Relaxed structures: Ga5AlN2As4

In Ga5AlN2As4, one As atom in 12 (site 4 of 4) was replaced by Ge, Te or Bi. All runs used one cell of 36 atoms, in which the atoms and the lattice relaxed.

Ga5AlN2As4 (started in Cm), relaxed in r2SCAN+D3(BJ)-ATM:
36
Lattice="-1.7193 -3.7285 7.3517 7.9531 -5.5933 -0.0504 7.9528 5.5928 -0.0502" pbc="T T T"
As 9.376 -3.729 0.104
As 9.376 0 0.104
As 9.376 3.729 0.104
Ga 12.862 -1.865 0.83
Ga 4.909 -3.729 0.881
Ga 4.909 0 0.881
As 6.27 -1.864 1.431
As 14.223 0 1.38
As 6.27 1.864 1.431
Al 9.898 -3.729 2.423
Al 9.897 -0.001 2.423
Al 1.945 -1.865 2.474
As 3.381 -3.729 2.816
As 11.334 -1.865 2.765
As 3.381 0 2.816
Ga 6.696 -5.593 3.907
Ga 6.696 -1.864 3.907
Ga 6.695 1.864 3.907
As 8.193 -3.729 4.069
As 0.24 -1.864 4.119
As 8.193 0 4.069
Ga 4.239 -3.729 5.115
Ga 12.192 -1.865 5.065
Ga 4.239 0 5.115
N 5.258 -5.593 5.276
N 5.258 -1.864 5.276
N 5.258 1.864 5.276
Ga 9.626 -3.729 6.046
Ga 9.626 0 6.046
Ga 1.673 -1.865 6.096
N 10.623 -5.593 6.276
N 2.67 -3.729 6.326
N 10.623 -1.865 6.276
Ga 6.222 -5.593 7.002
Ga 6.222 -1.864 7.002
Ga 6.222 1.864 7.002

Ga5AlN2As4 (Cm), relaxed in HSE06:
{"group": "Cm", "cell": {"a": 15.991, "b": 3.74, "c": 7.579, "beta": 103.49}, "sites": [["Al", "2a", 0.3414, 0, 0.6616], ["As", "2a", 0.0841, 0, 0.7993], ["As", "2a", 0.246, 0.5, 0.6139], ["As", "2a", 0.4081, 0, 0.9781], ["As", "2a", 0.424, 0, 0.4382], ["Ga", "2a", 0.0053, 0, 0.0413], ["Ga", "2a", 0.0208, 0, 0.4612], ["Ga", "2a", 0.1578, 0.5, 0.2994], ["Ga", "2a", 0.178, 0.5, 0.8763], ["Ga", "2a", 0.3045, 0, 0.1679], ["N", "2a", 0.0911, 0, 0.2767], ["N", "2a", 0.2384, 0.5, 0.1359]]}

Ge substituting for As (site 4 of 4) in Ga5AlN2As4 (Cm), 1 in 12, relaxed in r2SCAN:
36
Lattice="-1.7149 -3.6931 7.3991 8.0528 -5.5394 -0.0222 8.0524 5.5387 -0.0228" pbc="T T T"
As 9.493 3.71 0.13
Ge 9.53 -3.694 0.185
As 9.497 -0.021 0.156
Ga 4.97 -3.691 0.906
Ga 13.014 -1.844 0.87
Ga 4.956 -0.003 0.888
As 14.427 -0.003 1.44
As 6.374 -1.842 1.468
As 6.359 1.843 1.459
Al 9.998 -3.696 2.507
Al 1.954 -1.835 2.486
Al 10.015 -0.01 2.483
As 3.425 -3.688 2.835
As 11.492 -1.853 2.827
As 3.441 -0.002 2.847
Ga 6.804 -5.543 3.959
Ga 6.799 -1.852 3.965
Ga 6.801 1.855 3.954
As 8.319 0 4.144
As 8.319 -3.694 4.183
As 0.279 -1.846 4.163
Ga 12.359 -1.841 5.129
Ga 4.308 -3.705 5.153
Ga 4.31 0.007 5.155
N 5.338 -5.53 5.308
N 5.348 -1.854 5.33
N 5.337 1.843 5.301
Ga 9.778 -3.692 6.147
Ga 9.775 -0.001 6.125
Ga 1.693 -1.845 6.196
N 10.803 -5.509 6.355
N 2.747 -3.726 6.372
N 10.789 -1.845 6.365
Ga 6.296 -5.594 7.04
Ga 6.294 1.904 7.033
Ga 6.297 -1.852 7.063

Ge substituting for As (site 4 of 4) in Ga5AlN2As4 (Cm), 1 in 12, relaxed in PBEsol (doubtful: it relaxed to a cell whose proportions differ from the given one's by over 8%):
36
Lattice="-1.716 -3.6751 7.3987 8.0447 -5.5141 -0.026 8.0433 5.5118 -0.0261" pbc="T T T"
As 9.499 -0.025 0.142
As 9.493 3.695 0.114
Ge 9.538 -3.677 0.171
Ga 4.963 -3.674 0.9
Ga 12.997 -1.837 0.86
Ga 4.945 -0.003 0.882
As 14.425 -0.006 1.439
As 6.381 -1.831 1.47
As 6.365 1.833 1.464
Al 9.962 -3.681 2.505
Al 1.928 -1.825 2.483
Al 9.985 -0.011 2.478
As 3.425 -3.668 2.83
As 11.483 -1.849 2.819
As 3.44 -0.001 2.842
Ga 6.777 -5.52 3.959
Ga 6.772 -1.843 3.965
Ga 6.775 1.848 3.955
As 8.297 -3.678 4.198
As 0.271 -1.836 4.183
As 8.3 0 4.154
Ga 4.305 -3.685 5.149
Ga 12.347 -1.834 5.123
Ga 4.309 0.004 5.152
N 5.316 -5.504 5.306
N 5.327 -1.845 5.329
N 5.315 1.834 5.298
Ga 9.785 -3.675 6.142
Ga 9.78 -0.003 6.117
Ga 1.717 -1.837 6.195
N 10.794 -5.488 6.343
N 2.745 -3.704 6.364
N 10.779 -1.837 6.354
Ga 6.289 -5.572 7.027
Ga 6.287 1.899 7.02
Ga 6.293 -1.845 7.054

Ge substituting for As (site 4 of 4) in Ga5AlN2As4 (Cm), 1 in 12, relaxed in HSE06:
36
Lattice="-1.716 -3.688 7.4048 8.073 -5.5323 -0.0189 8.0722 5.5311 -0.0193" pbc="T T T"
As 9.524 3.711 0.132
Ge 9.571 -3.689 0.191
As 9.529 -0.027 0.158
Ga 4.978 -3.686 0.906
Ga 13.046 -1.843 0.873
Ga 4.966 -0.003 0.887
As 6.389 -1.84 1.475
As 14.462 -0.002 1.451
As 6.378 1.84 1.466
Al 10.018 -3.693 2.521
Al 1.954 -1.83 2.49
Al 10.035 -0.012 2.49
As 3.428 -3.682 2.836
As 11.518 -1.852 2.833
As 3.449 -0.002 2.85
Ga 6.817 -5.537 3.97
Ga 6.814 -1.849 3.975
Ga 6.815 1.853 3.964
As 8.339 -3.691 4.198
As 0.281 -1.842 4.173
As 8.341 0 4.156
Ga 12.39 -1.84 5.137
Ga 4.322 -3.699 5.157
Ga 4.325 0.006 5.16
N 5.35 -5.524 5.313
N 5.363 -1.851 5.337
N 5.35 1.842 5.307
Ga 9.812 0 6.131
Ga 9.816 -3.689 6.155
Ga 1.717 -1.843 6.197
N 10.839 -5.503 6.362
N 2.762 -3.72 6.376
N 10.82 -1.843 6.372
Ga 6.303 -5.59 7.044
Ga 6.301 1.905 7.038
Ga 6.315 -1.85 7.069

Te substituting for As (site 4 of 4) in Ga5AlN2As4 (Cm), 1 in 12, relaxed in r2SCAN:
36
Lattice="-1.7355 -3.7791 7.3969 8.0573 -5.6691 -0.044 8.0564 5.6679 -0.0444" pbc="T T T"
Te 9.497 -3.78 0.125
As 9.494 0.014 0.112
As 9.489 3.764 0.09
Ga 13.038 -1.91 0.838
Ga 4.96 -3.774 0.88
Ga 4.982 0.014 0.876
As 14.357 -0.002 1.418
As 6.307 -1.888 1.466
As 6.349 1.888 1.451
Al 1.948 -1.893 2.475
Al 10.013 0.001 2.452
Al 10.091 -3.781 2.644
As 3.397 -3.775 2.807
As 11.487 -1.864 2.789
As 3.425 -0.032 2.822
Ga 6.801 1.88 3.942
Ga 6.804 -5.677 3.952
Ga 6.811 -1.874 3.953
As 8.312 0.005 4.12
As 8.279 -3.78 4.154
As 0.249 -1.895 4.157
Ga 4.308 -3.77 5.114
Ga 12.345 -1.881 5.109
Ga 4.316 -0.019 5.131
N 5.333 -5.651 5.291
N 5.353 -1.892 5.302
N 5.329 1.871 5.285
Ga 1.884 -1.892 6.019
Ga 9.792 -3.78 6.112
Ga 9.79 0.004 6.091
N 10.8 -5.682 6.314
N 10.771 -1.882 6.324
N 2.743 -3.775 6.352
Ga 6.179 -5.513 7.048
Ga 6.297 -1.894 7.048
Ga 6.174 1.737 7.041

Te substituting for As (site 4 of 4) in Ga5AlN2As4 (Cm), 1 in 12, relaxed in PBEsol (doubtful: it relaxed to a cell whose proportions differ from the given one's by over 8%):
36
Lattice="-1.7373 -3.7673 7.3909 8.0312 -5.6505 -0.0515 8.0306 5.6497 -0.0524" pbc="T T T"
Te 9.484 -3.767 0.111
As 9.483 0.014 0.09
As 9.477 3.753 0.067
Ga 12.993 -1.904 0.816
Ga 4.937 -3.762 0.868
Ga 4.965 0.016 0.862
As 14.316 0 1.411
As 6.339 1.883 1.449
As 6.291 -1.883 1.467
Al 9.963 0 2.44
Al 1.922 -1.886 2.47
Al 10.048 -3.768 2.638
As 3.386 -3.762 2.802
As 11.456 -1.854 2.775
As 3.42 -0.036 2.815
Ga 6.759 -5.661 3.95
Ga 6.767 -1.866 3.949
Ga 6.756 1.875 3.939
As 8.269 0.006 4.118
As 8.232 -3.768 4.151
As 0.23 -1.89 4.162
Ga 4.297 -3.759 5.107
Ga 12.311 -1.877 5.095
Ga 4.303 -0.017 5.123
N 5.295 -5.638 5.288
N 5.315 -1.886 5.297
N 5.292 1.871 5.281
Ga 1.884 -1.887 6
Ga 9.775 -3.769 6.084
Ga 9.774 0.004 6.065
N 10.756 -5.657 6.288
N 2.727 -3.768 6.335
N 10.729 -1.878 6.297
Ga 6.159 -5.498 7.037
Ga 6.276 -1.889 7.031
Ga 6.153 1.735 7.03

Te substituting for As (site 4 of 4) in Ga5AlN2As4 (Cm), 1 in 12, relaxed in HSE06:
36
Lattice="-1.7375 -3.7754 7.4029 8.0695 -5.663 -0.043 8.069 5.6622 -0.0436" pbc="T T T"
Te 9.517 -3.776 0.124
As 9.514 0.013 0.107
As 9.509 3.763 0.086
Ga 13.056 -1.908 0.835
Ga 4.964 -3.77 0.877
Ga 4.988 0.015 0.872
As 14.382 -0.001 1.426
As 6.319 -1.886 1.473
As 6.363 1.886 1.457
Al 1.943 -1.891 2.475
Al 10.021 0.001 2.452
Al 10.1 -3.777 2.644
As 3.399 -3.771 2.809
As 11.502 -1.862 2.79
As 3.428 -0.033 2.822
Ga 6.81 -5.672 3.963
Ga 6.817 -1.872 3.962
Ga 6.807 1.879 3.953
As 8.326 0.005 4.129
As 8.293 -3.776 4.164
As 0.251 -1.893 4.168
Ga 4.315 -3.766 5.119
Ga 12.365 -1.88 5.115
Ga 4.322 -0.018 5.136
N 5.339 -5.647 5.298
N 5.359 -1.889 5.307
N 5.336 1.872 5.293
Ga 1.895 -1.891 6.024
Ga 9.82 -3.776 6.117
Ga 9.817 0.004 6.096
N 10.818 -5.675 6.317
N 10.791 -1.88 6.327
N 2.75 -3.772 6.355
Ga 6.184 1.739 7.047
Ga 6.189 -5.511 7.053
Ga 6.306 -1.892 7.051

Bi substituting for As (site 4 of 4) in Ga5AlN2As4 (Cm), 1 in 12, relaxed in r2SCAN:
36
Lattice="-1.7294 -3.7737 7.4309 8.0295 -5.6628 -0.0448 8.0282 5.661 -0.0437" pbc="T T T"
As 9.451 3.752 0.093
Bi 9.47 -3.775 0.183
As 9.461 0.021 0.155
Ga 12.986 -1.908 0.836
Ga 4.964 -3.769 0.888
Ga 4.947 0.013 0.87
As 14.321 -0.015 1.401
As 6.325 1.881 1.436
As 6.296 -1.868 1.452
Al 1.95 -1.887 2.469
Al 10.003 -0.003 2.479
Al 10.058 -3.779 2.703
As 3.401 -3.762 2.824
As 11.469 -1.87 2.831
As 3.426 -0.034 2.855
Ga 6.77 1.884 3.945
Ga 6.773 -5.673 3.953
Ga 6.773 -1.875 3.961
As 0.253 -1.892 4.14
As 8.279 0.004 4.12
As 8.238 -3.776 4.201
Ga 4.293 -3.778 5.132
Ga 12.306 -1.869 5.134
Ga 4.3 -0.009 5.15
N 5.303 -5.617 5.3
N 5.33 -1.898 5.334
N 5.298 1.851 5.287
Ga 1.797 -1.889 6.096
Ga 9.72 0.006 6.114
Ga 9.72 -3.779 6.166
N 10.773 -5.648 6.337
N 2.741 -3.793 6.369
N 10.739 -1.883 6.36
Ga 6.19 1.776 7.038
Ga 6.2 -5.54 7.052
Ga 6.289 -1.897 7.073

Bi substituting for As (site 4 of 4) in Ga5AlN2As4 (Cm), 1 in 12, relaxed in PBEsol (doubtful: it relaxed to a cell whose proportions differ from the given one's by over 8%):
36
Lattice="-1.7299 -3.7568 7.4262 8.0204 -5.6374 -0.0474 8.0192 5.6357 -0.0463" pbc="T T T"
As 9.465 0.019 0.146
As 9.452 3.739 0.077
Bi 9.481 -3.762 0.181
Ga 12.965 -1.904 0.821
Ga 4.952 -3.751 0.879
Ga 4.937 0.018 0.857
As 14.31 -0.016 1.403
As 6.331 1.873 1.441
As 6.296 -1.858 1.455
Al 1.929 -1.876 2.464
Al 9.975 -0.005 2.478
Al 10.028 -3.762 2.717
As 3.401 -3.744 2.818
As 11.465 -1.862 2.82
As 3.43 -0.035 2.845
Ga 6.746 1.878 3.946
Ga 6.747 -5.653 3.954
Ga 6.746 -1.864 3.958
As 8.258 0.005 4.129
As 8.208 -3.759 4.22
As 0.244 -1.884 4.151
Ga 4.292 -3.759 5.126
Ga 12.3 -1.862 5.127
Ga 4.299 -0.012 5.144
N 5.283 -5.598 5.297
N 5.308 -1.89 5.33
N 5.275 1.849 5.282
Ga 1.816 -1.88 6.082
Ga 9.731 0.006 6.102
Ga 9.732 -3.759 6.157
N 10.76 -5.623 6.32
N 10.728 -1.873 6.344
N 2.738 -3.776 6.354
Ga 6.191 -5.517 7.041
Ga 6.175 1.769 7.028
Ga 6.281 -1.89 7.059

Bi substituting for As (site 4 of 4) in Ga5AlN2As4 (Cm), 1 in 12, relaxed in r2SCAN+D3(BJ)-ATM:
36
Lattice="-1.7252 -3.7591 7.4081 7.9973 -5.6404 -0.0475 7.9964 5.6391 -0.0465" pbc="T T T"
As 9.418 3.738 0.087
Bi 9.438 -3.76 0.18
As 9.427 0.021 0.151
Ga 12.93 -1.901 0.83
Ga 4.941 -3.754 0.884
Ga 4.924 0.014 0.866
As 6.272 -1.86 1.446
As 14.265 -0.015 1.392
As 6.301 1.874 1.43
Al 1.939 -1.879 2.46
Al 9.96 -0.003 2.469
Al 10.014 -3.763 2.695
As 3.387 -3.747 2.815
As 11.425 -1.863 2.82
As 3.413 -0.034 2.846
Ga 6.74 -5.652 3.936
Ga 6.74 -1.867 3.943
Ga 6.738 1.878 3.927
As 0.249 -1.884 4.128
As 8.242 0.004 4.105
As 8.199 -3.761 4.188
Ga 4.276 -3.763 5.113
Ga 12.261 -1.863 5.115
Ga 4.284 -0.01 5.132
N 5.276 -5.597 5.282
N 5.303 -1.89 5.316
N 5.271 1.847 5.269
Ga 9.684 -3.763 6.142
Ga 1.792 -1.882 6.072
Ga 9.685 0.005 6.088
N 10.726 -5.625 6.311
N 2.726 -3.779 6.345
N 10.693 -1.876 6.334
Ga 6.174 -5.518 7.028
Ga 6.262 -1.89 7.049
Ga 6.164 1.769 7.015

Bi substituting for As (site 4 of 4) in Ga5AlN2As4 (Cm), 1 in 12, relaxed in HSE06:
36
Lattice="-1.7304 -3.7691 7.4343 8.0423 -5.6555 -0.0429 8.0413 5.6541 -0.0419" pbc="T T T"
As 9.472 3.748 0.091
Bi 9.492 -3.769 0.181
As 9.481 0.02 0.153
Ga 13.003 -1.907 0.836
Ga 4.969 -3.764 0.886
Ga 4.951 0.016 0.868
As 14.345 -0.016 1.41
As 6.339 1.879 1.443
As 6.307 -1.864 1.458
Al 1.949 -1.884 2.468
Al 10.014 -0.003 2.481
Al 10.066 -3.774 2.7
As 3.404 -3.758 2.826
As 11.485 -1.869 2.834
As 3.429 -0.034 2.856
Ga 6.779 -5.667 3.962
Ga 6.778 -1.872 3.967
Ga 6.777 1.882 3.955
As 0.256 -1.889 4.146
As 8.294 0.003 4.128
As 8.252 -3.771 4.21
Ga 4.302 -3.773 5.138
Ga 12.329 -1.868 5.141
Ga 4.309 -0.008 5.156
N 5.312 -5.613 5.307
N 5.338 -1.894 5.338
N 5.307 1.851 5.295
Ga 1.807 -1.887 6.098
Ga 9.747 0.006 6.118
Ga 9.747 -3.774 6.17
N 10.792 -5.642 6.341
N 2.748 -3.786 6.371
N 10.761 -1.881 6.364
Ga 6.203 1.777 7.044
Ga 6.212 -5.536 7.056
Ga 6.299 -1.894 7.074
